Relaxed structures: Cd5HgSe2Te4

In Cd5HgSe2Te4, every Cd atom was replaced by Mg or Zn. Each began in the structure of Cd5HgSe2Te4, and the atoms and the lattice relaxed within its symmetry.

Zn5HgSe2Te4 (P3m1), held on the lattice of Cd5HgSe2Te4, relaxed in PBE (VASP):
{"group": "P3m1", "cell": {"a": 4.586, "c": 22.538}, "sites": [["Hg", "1a", 0, 0, 0.5001], ["Se", "1a", 0, 0, 0.0386], ["Se", "1a", 0, 0, 0.7179], ["Te", "1a", 0, 0, 0.3664], ["Te", "1b", "1/3", "2/3", 0.1977], ["Te", "1b", "1/3", "2/3", 0.5562], ["Te", "1b", "1/3", "2/3", 0.877], ["Zn", "1a", 0, 0, 0.1539], ["Zn", "1a", 0, 0, 0.8337], ["Zn", "1b", "1/3", "2/3", 0.0024], ["Zn", "1b", "1/3", "2/3", 0.323], ["Zn", "1b", "1/3", "2/3", 0.6829]]}
